Relaxed structures: Ga4NPSb2

In Ga4NPSb2, every Ga atom was replaced by B, Al or In. Each began in the structure of Ga4NPSb2, and the atoms and the lattice relaxed within its symmetry.

Ga4NPSb2 (R3m), unstable to distortion according to a learned potential, relaxed in r2SCAN (VASP):
{"group": "R3m", "cell": {"a": 3.957, "c": 39.166}, "sites": [["Ga", "3a", 0, 0, 0.0075], ["Ga", "3a", 0, 0, 0.2613], ["Ga", "3a", 0, 0, 0.4989], ["Ga", "3a", 0, 0, 0.7354], ["N", "3a", 0, 0, 0.057], ["P", "3a", 0, 0, 0.3206], ["Sb", "3a", 0, 0, 0.5655], ["Sb", "3a", 0, 0, 0.8038]]}

Ga4NPSb2 (R3m), unstable to distortion according to a learned potential, relaxed in PBEsol (VASP):
{"group": "R3m", "cell": {"a": 3.93, "c": 39.259}, "sites": [["Ga", "3a", 0, 0, 0.0078], ["Ga", "3a", 0, 0, 0.2618], ["Ga", "3a", 0, 0, 0.4991], ["Ga", "3a", 0, 0, 0.7348], ["N", "3a", 0, 0, 0.0571], ["P", "3a", 0, 0, 0.3207], ["Sb", "3a", 0, 0, 0.5654], ["Sb", "3a", 0, 0, 0.8033]]}

B4NPSb2 (R3m), unstable to distortion according to a learned potential, relaxed in r2SCAN (VASP):
{"group": "R3m", "cell": {"a": 3.401, "c": 32.791}, "sites": [["B", "3a", 0, 0, 0.2636], ["B", "3a", 0, 0, 0.5012], ["B", "3a", 0, 0, 0.7389], ["B", "3a", 0, 0, 0.9928], ["N", "3a", 0, 0, 0.9455], ["P", "3a", 0, 0, 0.6803], ["Sb", "3a", 0, 0, 0.1947], ["Sb", "3a", 0, 0, 0.4331]]}

B4NPSb2 (R3m), unstable to distortion according to a learned potential, relaxed in PBEsol (VASP):
{"group": "R3m", "cell": {"a": 3.38, "c": 32.751}, "sites": [["B", "3a", 0, 0, 0.0074], ["B", "3a", 0, 0, 0.2614], ["B", "3a", 0, 0, 0.4989], ["B", "3a", 0, 0, 0.736], ["N", "3a", 0, 0, 0.0547], ["P", "3a", 0, 0, 0.32], ["Sb", "3a", 0, 0, 0.5668], ["Sb", "3a", 0, 0, 0.8048]]}

Al4NPSb2 (R3m), unstable to distortion according to a learned potential, relaxed in r2SCAN (VASP):
{"group": "R3m", "cell": {"a": 3.936, "c": 39.339}, "sites": [["Al", "3a", 0, 0, 0.2653], ["Al", "3a", 0, 0, 0.5016], ["Al", "3a", 0, 0, 0.738], ["Al", "3a", 0, 0, 0.9909], ["N", "3a", 0, 0, 0.9434], ["P", "3a", 0, 0, 0.6784], ["Sb", "3a", 0, 0, 0.1978], ["Sb", "3a", 0, 0, 0.4347]]}

Al4NPSb2 (R3m), unstable to distortion according to a learned potential, relaxed in PBEsol (VASP):
{"group": "R3m", "cell": {"a": 3.906, "c": 39.547}, "sites": [["Al", "3a", 0, 0, 0.0095], ["Al", "3a", 0, 0, 0.2627], ["Al", "3a", 0, 0, 0.4986], ["Al", "3a", 0, 0, 0.7339], ["N", "3a", 0, 0, 0.0569], ["P", "3a", 0, 0, 0.3219], ["Sb", "3a", 0, 0, 0.5651], ["Sb", "3a", 0, 0, 0.8015]]}

In4NPSb2 (R3m), relaxed in r2SCAN (VASP):
{"group": "R3m", "cell": {"a": 4.236, "c": 42.434}, "sites": [["In", "3a", 0, 0, 0.2641], ["In", "3a", 0, 0, 0.5009], ["In", "3a", 0, 0, 0.7391], ["In", "3a", 0, 0, 0.9928], ["N", "3a", 0, 0, 0.9418], ["P", "3a", 0, 0, 0.6797], ["Sb", "3a", 0, 0, 0.1965], ["Sb", "3a", 0, 0, 0.4351]]}

In4NPSb2 (R3m), relaxed in PBEsol (VASP):
{"group": "R3m", "cell": {"a": 4.197, "c": 42.476}, "sites": [["In", "3a", 0, 0, 0.2646], ["In", "3a", 0, 0, 0.5007], ["In", "3a", 0, 0, 0.7386], ["In", "3a", 0, 0, 0.9925], ["N", "3a", 0, 0, 0.9417], ["P", "3a", 0, 0, 0.6796], ["Sb", "3a", 0, 0, 0.197], ["Sb", "3a", 0, 0, 0.4353]]}

Al4NPSb2 (R3m), held on the lattice of Ga4NPSb2, relaxed in r2SCAN (VASP):
{"group": "R3m", "cell": {"a": 3.957, "c": 39.17}, "sites": [["Al", "3a", 0, 0, 0.009], ["Al", "3a", 0, 0, 0.2619], ["Al", "3a", 0, 0, 0.4983], ["Al", "3a", 0, 0, 0.7348], ["N", "3a", 0, 0, 0.0567], ["P", "3a", 0, 0, 0.3217], ["Sb", "3a", 0, 0, 0.5654], ["Sb", "3a", 0, 0, 0.8024]]}

Al4NPSb2 (R3m), held on the lattice of Ga4NPSb2, relaxed in PBEsol (VASP):
{"group": "R3m", "cell": {"a": 3.93, "c": 39.259}, "sites": [["Al", "3a", 0, 0, 0.0093], ["Al", "3a", 0, 0, 0.2624], ["Al", "3a", 0, 0, 0.4984], ["Al", "3a", 0, 0, 0.734], ["N", "3a", 0, 0, 0.057], ["P", "3a", 0, 0, 0.322], ["Sb", "3a", 0, 0, 0.5652], ["Sb", "3a", 0, 0, 0.8017]]}
